Relaxed structures from a DFT study of Mn on Zn's site in ZnInGaO4 (R3m)

They can include metastable forms and reference structures, such as a clean host or a free molecule. Learned potentials proposed many of the starting structures, and made any amorphous part.

A periodic cell (Ga9In9MnO36Zn8, charge +3, atomic moments summing to 1.9 μB), relaxed in r2SCAN:
63
Lattice="-4.966 -8.6013 0 4.966 -8.6013 0 -1.6553 -4.7785 8.5883" pbc="T T T"
Zn -3.234 -5.707 0.024
Zn -1.642 -2.95 0.026
Mn -0.001 -17.203 0.114
O -0.016 -15.493 0.396
O -3.48 -9.459 0.414
O 3.475 -9.441 0.389
O 1.632 -6.679 0.547
O -1.66 -12.404 0.55
O 1.635 -12.415 0.561
O -0.02 -9.564 0.55
O -1.628 -6.692 0.561
O 0.014 -3.848 0.561
O 0.001 -17.205 2.281
O -1.596 -14.362 2.376
O 1.607 -14.365 2.387
O -3.316 -11.415 2.433
O 3.312 -11.41 2.383
O -1.704 -8.622 2.434
O 1.708 -8.639 2.376
Ga -1.648 -12.421 2.515
Ga 1.654 -12.423 2.535
Ga 0.002 -9.564 2.515
Ga -1.654 -6.69 2.533
Ga 1.667 -6.697 2.505
Ga 0.001 -3.823 2.533
Ga -0.002 -15.292 2.648
O 0.011 -11.474 2.559
Ga 3.309 -9.555 2.649
O 0.003 -5.735 2.56
Ga -3.309 -9.558 2.654
O -3.261 -15.321 4.432
O -1.692 -12.456 4.447
O 0.01 -9.508 4.448
O -1.61 -18.138 4.516
O 0.005 -15.343 4.516
O 1.737 -12.471 4.495
O -5.017 -12.407 4.496
O -3.365 -9.525 4.528
O -1.695 -6.654 4.497
In -0.004 -11.465 5.477
In 0.034 -5.753 5.477
In -1.668 -14.337 5.57
In 1.637 -14.347 5.608
In -3.317 -11.476 5.573
In 3.311 -11.446 5.609
In -1.651 -8.59 5.575
In 1.651 -8.589 5.573
In -0.005 -17.2 5.695
O -1.678 -16.232 6.63
O -3.347 -13.394 6.604
O -0.002 -13.365 6.602
O -1.649 -10.516 6.572
O 1.643 -10.518 6.604
O -0.005 -7.605 6.606
O -4.975 -10.537 6.667
O -3.295 -7.624 6.668
O -1.648 -4.781 6.895
Zn -1.656 -10.514 8.534
Zn -1.662 -16.245 8.581
Zn -3.262 -13.337 8.55
Zn -0.085 -13.327 8.556
Zn 1.564 -10.466 8.558
Zn -0.014 -7.709 8.553

A periodic cell (Ga9In9MnO36Zn8, charge +1, atomic moments summing to 3.8 μB), relaxed in r2SCAN:
63
Lattice="-4.966 -8.6013 0 4.966 -8.6013 0 -1.6553 -4.7785 8.5883" pbc="T T T"
Zn -3.282 -5.712 0.002
Zn -1.662 -2.904 0.002
Mn -0.005 -17.206 0.161
O -0.008 -15.261 0.511
O -3.282 -9.57 0.52
O 3.278 -9.563 0.506
O 1.644 -6.685 0.541
O -1.655 -12.409 0.558
O 1.638 -12.416 0.563
O -0.013 -9.564 0.559
O -1.649 -6.688 0.563
O 0 -3.829 0.562
O 0.001 -17.205 2.22
Ga 0.003 -15.251 2.523
O -1.652 -14.337 2.482
O 1.658 -14.332 2.487
Ga -1.651 -12.422 2.518
Ga 1.657 -12.424 2.541
O -3.32 -11.473 2.517
O 0.011 -11.473 2.541
O 3.31 -11.469 2.482
Ga -3.274 -9.577 2.525
Ga 0.001 -9.56 2.518
Ga 3.277 -9.578 2.525
O -1.655 -8.589 2.523
O 1.659 -8.603 2.484
Ga -1.648 -6.676 2.54
Ga 1.652 -6.688 2.513
O 0.003 -5.734 2.52
Ga -0.008 -3.834 2.54
O -1.609 -18.141 4.446
O 0.006 -15.343 4.443
O -3.36 -9.53 4.445
O -3.308 -15.293 4.462
O 1.703 -12.451 4.514
O -5.009 -12.44 4.512
O -1.662 -12.43 4.463
O 0.003 -9.549 4.465
O -1.662 -6.644 4.512
In -1.661 -14.34 5.52
In -3.317 -11.467 5.527
In -0.003 -11.466 5.523
In -1.66 -8.596 5.527
In 1.656 -8.595 5.523
In -0.003 -17.201 5.601
In 1.646 -14.347 5.585
In 3.315 -11.457 5.59
In 0.012 -5.741 5.578
O -1.666 -16.24 6.6
O -3.309 -13.373 6.598
O -0.012 -13.385 6.587
O -4.962 -10.514 6.621
O -1.669 -10.504 6.58
O 1.654 -10.5 6.592
O -3.308 -7.648 6.62
O -0.004 -7.649 6.6
O -1.658 -4.781 6.846
Zn -1.659 -16.245 8.568
Zn -3.282 -13.356 8.557
Zn -0.045 -13.364 8.558
Zn -1.663 -10.508 8.552
Zn 1.62 -10.484 8.564
Zn -0.006 -7.68 8.561

A periodic cell (Ga9In9MnO36Zn8, atomic moments summing to 4.7 μB), relaxed in r2SCAN:
63
Lattice="-4.966 -8.6013 0 4.966 -8.6013 0 -1.6553 -4.7785 8.5883" pbc="T T T"
Zn -0.004 -11.468 0.001
Mn 4.961 -8.607 0.01
O 1.658 -6.692 0.55
O -0.004 -15.221 0.567
O -1.659 -12.427 0.559
O 1.653 -12.426 0.556
O -3.249 -9.593 0.564
O -0.002 -9.554 0.558
O 3.242 -9.591 0.567
O -1.657 -6.691 0.555
O -0.001 -3.822 0.555
O 0 -17.203 2.433
Ga 0 -15.277 2.524
O -1.662 -14.333 2.527
O 1.663 -14.333 2.522
Ga -1.656 -12.423 2.525
Ga 1.654 -12.423 2.521
O -3.311 -11.473 2.522
O -0.001 -11.467 2.498
O 3.313 -11.476 2.521
Ga -3.3 -9.562 2.526
Ga -0.001 -9.555 2.525
Ga 3.298 -9.563 2.527
O -1.65 -8.597 2.524
O 1.65 -8.595 2.528
Ga -1.652 -6.689 2.524
Ga 1.655 -6.689 2.522
O 0.003 -5.734 2.5
Ga 0.002 -3.824 2.524
O -1.643 -18.146 4.47
O -3.315 -15.288 4.477
O -0.004 -15.309 4.468
O -4.964 -12.426 4.475
O -1.653 -12.418 4.478
O 1.645 -12.417 4.472
O -0.003 -9.562 4.479
O -3.326 -9.547 4.472
O -1.651 -6.69 4.474
In -1.66 -14.337 5.535
In 1.65 -14.337 5.523
In -3.315 -11.464 5.539
In 3.309 -11.462 5.525
In -1.66 -8.597 5.539
In 1.654 -8.595 5.537
In 0 -5.734 5.542
In -0.005 -17.199 5.569
In -0.004 -11.465 5.551
O -1.663 -16.241 6.617
O -3.312 -13.373 6.603
O -0.005 -13.382 6.597
O -4.971 -10.512 6.607
O -1.664 -10.506 6.61
O 1.655 -10.505 6.598
O -3.313 -7.639 6.608
O -0.005 -7.646 6.604
O -1.664 -4.772 6.572
Zn -3.298 -13.376 8.568
Zn -0.019 -13.38 8.563
Zn -4.958 -10.506 8.574
Zn -1.656 -10.513 8.581
Zn 1.647 -10.501 8.564
Zn -3.316 -7.66 8.575
Zn 0.003 -7.661 8.57

A periodic cell (Ga9In9MnO36Zn8, charge +2, atomic moments summing to 2.9 μB), relaxed in r2SCAN:
63
Lattice="-4.966 -8.6013 0 4.966 -8.6013 0 -1.6553 -4.7785 8.5883" pbc="T T T"
Zn -3.241 -5.696 0.004
Zn -1.651 -2.948 0.004
Mn -0.038 -17.178 0.162
O 0.055 -15.351 0.455
O 3.398 -9.577 0.455
O -3.443 -9.486 0.468
O 1.659 -6.693 0.542
O -1.661 -12.396 0.552
O 1.634 -12.411 0.569
O -0.026 -9.568 0.552
O -1.63 -6.685 0.562
O 0.008 -3.852 0.562
O -0.027 -17.184 2.248
O -1.617 -14.342 2.411
O 1.682 -8.632 2.409
O 1.651 -14.339 2.455
Ga -1.651 -12.415 2.516
Ga 1.657 -12.423 2.549
O 3.313 -11.461 2.456
O -3.322 -11.437 2.461
Ga -0.005 -9.565 2.516
O -1.689 -8.608 2.459
Ga -1.645 -6.68 2.537
Ga 1.671 -6.699 2.509
O 0.015 -5.744 2.541
Ga -0.003 -3.838 2.537
Ga 0.014 -15.255 2.574
O 0.011 -11.474 2.559
Ga -3.314 -9.556 2.577
Ga 3.29 -9.586 2.574
O -3.279 -15.311 4.446
O -1.617 -18.143 4.471
O 0.006 -15.332 4.471
O 1.713 -12.458 4.516
O -5.009 -12.43 4.507
O -1.683 -12.444 4.455
O -3.363 -9.527 4.47
O 0.003 -9.523 4.455
O -1.673 -6.649 4.507
In -0.003 -11.467 5.505
In 0.021 -5.746 5.533
In -0.007 -17.198 5.626
In -1.664 -14.339 5.551
In 1.641 -14.345 5.604
In -3.319 -11.471 5.551
In 3.313 -11.451 5.603
In -1.658 -8.593 5.551
In 1.655 -8.592 5.551
O -1.668 -16.239 6.611
O -3.332 -13.387 6.607
O -0.011 -13.379 6.605
O -4.962 -10.516 6.631
O -1.658 -10.511 6.574
O 1.649 -10.503 6.604
O -3.305 -7.646 6.631
O -0.004 -7.623 6.607
O -1.683 -4.761 6.892
Zn -1.644 -10.523 8.543
Zn -1.657 -16.247 8.568
Zn -0.05 -13.367 8.569
Zn -3.29 -13.345 8.563
Zn 1.615 -10.475 8.567
Zn -0.022 -7.683 8.563

A periodic cell (Ga25In25MnO100Zn24, charge +3, atomic moments summing to 1.9 μB), relaxed in r2SCAN:
175
Lattice="-8.2766 -4.7785 8.5883 0 9.557 8.5883 -8.2766 4.7785 -8.5883" pbc="T T T"
Mn -8.274 4.777 -8.532
O -8.279 4.779 -6.304
Ga -9.926 3.826 -5.907
Ga -6.627 3.826 -5.916
Ga -8.276 6.683 -5.909
O -9.877 3.853 -4.045
O -6.675 3.854 -4.05
O -8.275 6.627 -4.046
In -13.23 1.919 -3.072
In -3.319 1.916 -3.067
In -8.276 10.499 -3.071
In -9.923 1.902 -2.974
In -6.627 1.903 -2.982
In -11.589 4.789 -2.975
In -4.962 4.788 -2.982
In -9.942 7.643 -2.976
In -6.609 7.643 -2.975
In -8.274 4.777 -2.845
O -11.593 2.863 -1.967
O -4.958 2.863 -1.97
O -8.276 8.608 -1.967
O -8.274 2.839 -1.918
O -9.953 5.747 -1.917
O -6.595 5.747 -1.918
Zn -13.143 0.044 -0.048
Zn -3.41 0.047 -0.041
Zn -14.804 2.93 -0.042
Zn -11.563 2.881 0.008
Zn -4.989 2.881 0.004
Zn -1.747 2.931 -0.041
Zn -8.276 8.574 0.008
Zn -9.939 11.356 -0.041
Zn -6.609 11.36 -0.047
Zn -8.275 2.85 0.061
Zn -9.946 5.743 0.062
Zn -6.605 5.742 0.061
O -13.244 1.907 0.548
O -3.309 1.91 0.548
O -8.273 10.517 0.548
O -9.945 1.886 0.559
O -6.605 1.885 0.56
O -11.618 4.78 0.559
O -8.275 4.778 0.552
O -4.935 4.777 0.56
O -9.948 7.672 0.559
O -6.606 7.671 0.559
O -13.305 -0.038 2.403
O -3.244 -0.038 2.398
O -14.962 2.828 2.395
O -1.589 2.829 2.397
O -9.93 11.544 2.395
O -6.62 11.542 2.403
Ga -11.59 -0.97 2.528
Ga -8.275 -0.958 2.525
Ga -4.962 -0.97 2.528
O -9.944 -0.013 2.506
O -6.608 -0.013 2.509
Ga -13.257 1.901 2.525
Ga -9.937 1.905 2.526
Ga -6.613 1.904 2.526
Ga -3.294 1.902 2.525
O -11.609 2.853 2.497
O -8.275 2.859 2.484
O -4.942 2.854 2.504
Ga -14.911 4.782 2.527
Ga -11.595 4.775 2.525
Ga -8.275 4.778 2.526
Ga -4.955 4.775 2.526
Ga -1.64 4.783 2.528
O -13.258 5.729 2.509
O -9.937 5.737 2.481
O -6.613 5.737 2.484
O -3.292 5.73 2.509
Ga -13.243 7.646 2.525
Ga -3.308 7.646 2.524
Ga -9.933 7.654 2.525
Ga -6.618 7.654 2.526
O -11.59 8.617 2.509
O -8.275 8.627 2.498
O -4.96 8.618 2.506
Ga -11.597 10.522 2.527
Ga -8.275 10.53 2.525
Ga -4.955 10.523 2.528
O -11.626 -0.933 4.47
O -8.277 -0.935 4.475
O -4.922 -0.929 4.469
O -13.283 1.889 4.457
O -9.937 1.918 4.465
O -6.617 1.918 4.465
O -3.267 1.886 4.457
O -14.897 4.727 4.468
O -1.656 4.727 4.469
O -11.582 4.769 4.465
O -8.277 4.779 4.462
O -4.969 4.772 4.465
O -13.224 7.635 4.475
O -9.921 7.646 4.465
O -6.629 7.647 4.465
O -3.328 7.636 4.475
O -11.541 10.538 4.468
O -5.005 10.535 4.469
O -8.277 10.56 4.457
In -8.275 -2.82 5.547
In -9.936 0.019 5.532
In -6.616 0.021 5.531
In -11.586 2.867 5.537
In -8.276 2.874 5.542
In -4.966 2.867 5.533
In -13.227 5.719 5.528
In -9.925 5.731 5.544
In -6.627 5.731 5.542
In -3.326 5.719 5.53
In -14.858 8.579 5.543
In -11.566 8.596 5.527
In -8.276 8.601 5.537
In -4.984 8.595 5.532
In -1.695 8.577 5.547
O -9.936 -1.904 6.604
O -6.612 -1.901 6.601
O -11.577 0.966 6.616
O -8.276 0.96 6.596
O -4.974 0.969 6.617
O -13.227 3.827 6.617
O -9.932 3.822 6.602
O -6.62 3.822 6.6
O -3.326 3.824 6.616
O -14.893 6.679 6.598
O -11.584 6.688 6.596
O -8.276 6.691 6.602
O -4.969 6.688 6.596
O -1.659 6.677 6.601
O -9.927 9.541 6.617
O -6.625 9.543 6.616
O -13.23 9.559 6.598
O -3.319 9.557 6.604
Zn -11.572 0.978 8.588
Zn -8.276 0.998 8.552
Zn -4.981 0.979 8.589
Zn -13.215 3.826 8.591
Zn -9.921 3.828 8.562
Zn -6.631 3.829 8.557
Zn -3.338 3.825 8.588
Zn -11.55 6.669 8.551
Zn -8.276 6.678 8.562
Zn -5.002 6.669 8.551
Zn -9.92 9.532 8.591
Zn -6.632 9.533 8.588
O -8.275 -3.076 8.94
O -1.475 8.706 8.938
O -15.072 8.704 8.951
O -9.901 0.004 9.149
O -6.651 0.004 9.148
O -13.225 5.76 9.148
O -3.328 5.758 9.148
O -11.601 8.574 9.148
O -4.953 8.573 9.149
O -11.566 2.878 9.154
O -8.274 2.879 9.16
O -4.988 2.88 9.155
O -9.922 5.729 9.159
O -6.63 5.727 9.16
O -8.275 8.579 9.153
Ga -8.275 2.884 11.123
O -9.927 3.825 11.143
Ga -9.916 5.725 11.124
Ga -6.635 5.725 11.123
O -8.276 6.686 11.143
O -8.275 0.981 11.152
O -6.624 3.824 11.151
O -11.563 6.676 11.15
O -4.987 6.676 11.152
O -8.278 2.911 13.128
O -9.892 5.711 13.129
O -6.66 5.714 13.128
O -8.269 4.775 15.449

A periodic cell (Ga25In25MnO100Zn24, charge +1, atomic moments summing to 3.8 μB), relaxed in r2SCAN:
175
Lattice="-8.2766 -4.7785 8.5883 0 9.557 8.5883 -8.2766 4.7785 -8.5883" pbc="T T T"
Mn -8.279 4.778 -8.427
O -8.278 4.778 -6.364
Ga -9.97 3.802 -6.055
Ga -6.583 3.801 -6.057
Ga -8.277 6.735 -6.056
O -9.886 3.851 -4.14
O -6.669 3.851 -4.141
O -8.278 6.636 -4.141
In -13.242 1.914 -3.038
In -9.928 1.913 -3.039
In -6.627 1.913 -3.04
In -3.315 1.914 -3.038
In -11.585 4.782 -3.039
In -8.277 4.779 -2.976
In -4.97 4.782 -3.04
In -9.934 7.642 -3.039
In -6.621 7.642 -3.04
In -8.278 10.511 -3.038
O -11.574 2.875 -1.984
O -8.277 2.862 -1.97
O -4.981 2.876 -1.985
O -9.937 5.738 -1.97
O -6.617 5.738 -1.97
O -8.277 8.586 -1.985
Zn -13.195 0.011 -0.011
Zn -3.36 0.01 -0.01
Zn -14.866 2.905 -0.008
Zn -11.577 2.873 -0.009
Zn -8.276 2.863 0.004
Zn -4.975 2.873 -0.009
Zn -1.688 2.905 -0.008
Zn -9.936 5.737 0.004
Zn -6.617 5.737 0.004
Zn -8.277 8.591 -0.01
Zn -9.949 11.422 -0.008
Zn -6.606 11.423 -0.01
O -13.241 1.912 0.558
O -9.934 1.906 0.558
O -6.619 1.906 0.559
O -3.312 1.912 0.558
O -11.593 4.78 0.558
O -8.277 4.779 0.553
O -4.96 4.78 0.559
O -9.936 7.651 0.558
O -6.618 7.651 0.558
O -8.276 10.512 0.557
Ga -11.574 -0.961 2.532
Ga -8.276 -0.956 2.537
Ga -4.979 -0.963 2.533
O -13.237 -0.005 2.499
O -9.928 0.001 2.52
O -6.623 0.001 2.519
O -3.315 -0.005 2.496
Ga -13.239 1.913 2.53
Ga -9.931 1.913 2.53
Ga -6.622 1.913 2.53
Ga -3.314 1.913 2.53
O -14.9 2.874 2.493
O -11.588 2.866 2.509
O -8.276 2.867 2.511
O -4.963 2.866 2.51
O -1.654 2.874 2.496
Ga -14.896 4.794 2.533
Ga -11.585 4.778 2.53
Ga -8.277 4.779 2.529
Ga -4.967 4.778 2.53
Ga -1.656 4.794 2.533
O -13.239 5.736 2.52
O -9.931 5.734 2.51
O -6.621 5.734 2.511
O -3.313 5.736 2.519
Ga -13.242 7.646 2.537
Ga -9.93 7.645 2.53
Ga -6.622 7.644 2.53
Ga -3.31 7.646 2.537
O -11.587 8.598 2.52
O -8.276 8.604 2.509
O -4.965 8.598 2.52
Ga -11.599 10.504 2.533
Ga -8.276 10.51 2.529
Ga -4.954 10.505 2.532
O -9.939 11.468 2.491
O -6.614 11.467 2.497
O -11.594 -0.955 4.482
O -8.277 -0.958 4.493
O -4.961 -0.955 4.482
O -13.249 1.91 4.475
O -9.934 1.915 4.482
O -6.621 1.915 4.483
O -3.306 1.909 4.475
O -14.902 4.774 4.483
O -11.585 4.777 4.482
O -8.277 4.779 4.482
O -4.969 4.776 4.483
O -1.653 4.774 4.482
O -13.246 7.648 4.493
O -9.929 7.645 4.482
O -6.626 7.646 4.482
O -3.309 7.647 4.493
O -11.585 10.519 4.482
O -8.279 10.519 4.475
O -4.97 10.518 4.482
In -8.276 -2.853 5.603
In -9.933 0.01 5.552
In -6.621 0.009 5.553
In -11.584 2.87 5.558
In -8.278 2.872 5.559
In -4.969 2.869 5.558
In -13.235 5.731 5.552
In -9.929 5.733 5.559
In -6.626 5.734 5.559
In -3.318 5.73 5.553
In -14.888 8.596 5.598
In -11.58 8.597 5.552
In -8.277 8.598 5.558
In -4.975 8.597 5.552
In -1.667 8.594 5.602
O -9.943 -1.907 6.621
O -6.612 -1.906 6.621
O -11.593 0.955 6.614
O -8.277 0.957 6.619
O -4.962 0.955 6.615
O -13.247 3.821 6.614
O -9.933 3.824 6.622
O -6.622 3.823 6.622
O -3.308 3.82 6.615
O -14.9 6.681 6.621
O -11.587 6.69 6.619
O -8.278 6.691 6.622
O -4.967 6.69 6.619
O -1.655 6.679 6.62
O -13.235 9.564 6.62
O -9.932 9.563 6.614
O -6.624 9.563 6.613
O -3.32 9.565 6.62
Zn -11.588 0.967 8.584
Zn -8.277 0.98 8.586
Zn -4.965 0.968 8.585
Zn -13.233 3.817 8.584
Zn -9.926 3.827 8.592
Zn -6.628 3.827 8.591
Zn -3.32 3.817 8.584
Zn -11.568 6.679 8.587
Zn -8.277 6.683 8.592
Zn -4.987 6.678 8.586
Zn -9.922 9.552 8.584
Zn -6.631 9.552 8.584
O -8.277 -2.833 9.113
O -14.869 8.587 9.113
O -1.684 8.586 9.11
O -9.927 0.018 9.155
O -6.626 0.019 9.156
O -11.58 2.872 9.157
O -8.277 2.878 9.172
O -4.974 2.872 9.158
O -13.225 5.73 9.155
O -9.925 5.73 9.172
O -6.63 5.729 9.172
O -3.329 5.73 9.155
O -11.575 8.589 9.155
O -8.277 8.593 9.157
O -4.978 8.588 9.155
O -8.276 0.974 11.131
Ga -8.277 2.882 11.143
O -9.932 3.823 11.129
O -6.62 3.822 11.13
Ga -9.919 5.727 11.143
Ga -6.635 5.727 11.143
O -11.572 6.681 11.13
O -8.277 6.69 11.128
O -4.981 6.68 11.131
O -8.277 2.913 13.122
O -9.894 5.713 13.123
O -6.662 5.712 13.122
O -8.278 4.779 15.446

A periodic cell (Ga25In25MnO100Zn24, atomic moments summing to 4.7 μB), relaxed in r2SCAN:
175
Lattice="-8.2766 -4.7785 8.5883 0 9.557 8.5883 -8.2766 4.7785 -8.5883" pbc="T T T"
Mn -8.276 4.776 -8.585
O -8.275 4.776 -6.152
Ga -9.943 3.814 -6.066
Ga -6.608 3.815 -6.066
Ga -8.275 6.703 -6.066
O -9.921 3.828 -4.123
O -6.631 3.828 -4.123
O -8.276 6.677 -4.123
In -13.242 1.911 -3.046
In -9.931 1.91 -3.048
In -6.622 1.91 -3.049
In -3.311 1.911 -3.047
In -11.587 4.778 -3.049
In -8.276 4.777 -3.032
In -4.965 4.778 -3.049
In -9.932 7.644 -3.049
In -6.62 7.644 -3.049
In -8.276 10.511 -3.046
O -11.584 2.868 -1.988
O -8.277 2.864 -1.984
O -4.969 2.868 -1.988
O -9.933 5.734 -1.984
O -6.619 5.735 -1.984
O -8.276 8.597 -1.988
Zn -11.586 2.868 -0.018
Zn -8.276 2.867 -0.015
Zn -4.967 2.867 -0.017
Zn -9.932 5.734 -0.015
Zn -6.621 5.734 -0.015
Zn -8.276 8.599 -0.018
O -13.241 1.911 0.549
O -9.932 1.911 0.55
O -6.621 1.911 0.55
O -3.31 1.911 0.549
O -11.587 4.778 0.55
O -8.277 4.778 0.549
O -4.966 4.778 0.55
O -9.932 7.646 0.55
O -6.621 7.645 0.55
O -8.276 10.511 0.549
Ga -11.583 -0.955 2.521
Ga -8.275 -0.955 2.519
Ga -4.968 -0.955 2.521
O -13.234 0.004 2.513
O -9.929 0.002 2.504
O -6.622 0.001 2.503
O -3.317 0.004 2.515
Ga -13.239 1.912 2.523
Ga -9.93 1.912 2.521
Ga -6.621 1.911 2.522
Ga -3.312 1.912 2.523
O -14.888 2.87 2.513
O -11.584 2.867 2.502
O -8.275 2.867 2.503
O -4.966 2.867 2.502
O -1.662 2.87 2.515
Ga -14.895 4.779 2.521
Ga -11.585 4.778 2.521
Ga -8.276 4.778 2.521
Ga -4.966 4.778 2.521
Ga -1.656 4.779 2.521
O -13.238 5.734 2.503
O -9.93 5.733 2.503
O -6.621 5.733 2.502
O -3.312 5.733 2.503
Ga -13.241 7.644 2.519
Ga -9.93 7.644 2.521
Ga -6.621 7.644 2.521
Ga -3.31 7.644 2.519
O -11.585 8.597 2.504
O -8.275 8.598 2.502
O -4.966 8.597 2.503
Ga -11.587 10.509 2.521
Ga -8.275 10.508 2.523
Ga -4.964 10.509 2.521
O -9.93 11.458 2.512
O -6.621 11.458 2.513
O -11.586 -0.957 4.472
O -8.276 -0.954 4.469
O -4.967 -0.958 4.472
O -13.239 1.912 4.474
O -9.931 1.911 4.472
O -6.621 1.911 4.472
O -3.313 1.912 4.475
O -14.898 4.779 4.472
O -11.587 4.778 4.472
O -8.276 4.778 4.472
O -4.966 4.778 4.472
O -1.655 4.779 4.472
O -13.24 7.644 4.469
O -9.931 7.645 4.472
O -6.621 7.644 4.472
O -3.312 7.643 4.469
O -11.588 10.511 4.472
O -8.277 10.509 4.475
O -4.965 10.511 4.472
In -8.276 -2.865 5.527
In -9.931 0 5.543
In -6.621 -0.001 5.544
In -11.585 2.867 5.545
In -8.277 2.866 5.545
In -4.967 2.867 5.545
In -13.242 5.733 5.543
In -9.932 5.734 5.545
In -6.621 5.734 5.545
In -3.31 5.733 5.544
In -14.895 8.599 5.527
In -11.587 8.6 5.543
In -8.276 8.599 5.545
In -4.966 8.6 5.543
In -1.657 8.598 5.526
O -9.931 -1.915 6.6
O -6.622 -1.914 6.6
O -11.587 0.954 6.603
O -8.276 0.954 6.604
O -4.965 0.954 6.604
O -13.243 3.822 6.603
O -9.931 3.823 6.605
O -6.622 3.822 6.605
O -3.309 3.822 6.604
O -14.898 6.691 6.6
O -11.588 6.69 6.604
O -8.277 6.689 6.605
O -4.964 6.69 6.604
O -1.654 6.69 6.6
O -13.244 9.556 6.6
O -9.933 9.557 6.603
O -6.62 9.557 6.603
O -3.308 9.557 6.6
Zn -9.94 -1.899 8.568
Zn -6.611 -1.898 8.569
Zn -11.589 0.958 8.571
Zn -8.276 0.954 8.573
Zn -4.963 0.958 8.572
Zn -13.241 3.819 8.571
Zn -9.931 3.823 8.573
Zn -6.622 3.823 8.573
Zn -3.312 3.819 8.572
Zn -14.888 6.673 8.569
Zn -11.587 6.69 8.573
Zn -8.276 6.689 8.573
Zn -4.965 6.69 8.573
Zn -1.663 6.673 8.569
Zn -13.223 9.557 8.569
Zn -9.928 9.558 8.571
Zn -6.624 9.558 8.571
Zn -3.327 9.557 8.568
O -9.936 0.008 9.139
O -6.617 0.009 9.139
O -11.586 2.867 9.138
O -8.277 2.867 9.137
O -4.967 2.868 9.138
O -13.235 5.724 9.139
O -9.931 5.734 9.138
O -6.621 5.734 9.137
O -3.317 5.725 9.139
O -11.575 8.6 9.139
O -8.276 8.6 9.138
O -4.976 8.6 9.139
O -8.276 -2.798 9.151
O -14.835 8.565 9.15
O -1.717 8.565 9.151
O -8.275 0.952 11.088
Ga -8.276 2.864 11.105
O -9.931 3.822 11.091
O -6.62 3.822 11.089
Ga -9.933 5.735 11.105
Ga -6.619 5.734 11.106
O -11.588 6.69 11.088
O -8.275 6.69 11.091
O -4.962 6.69 11.089
O -8.276 2.859 13.052
O -9.938 5.737 13.052
O -6.615 5.736 13.052
O -8.276 4.777 15.156
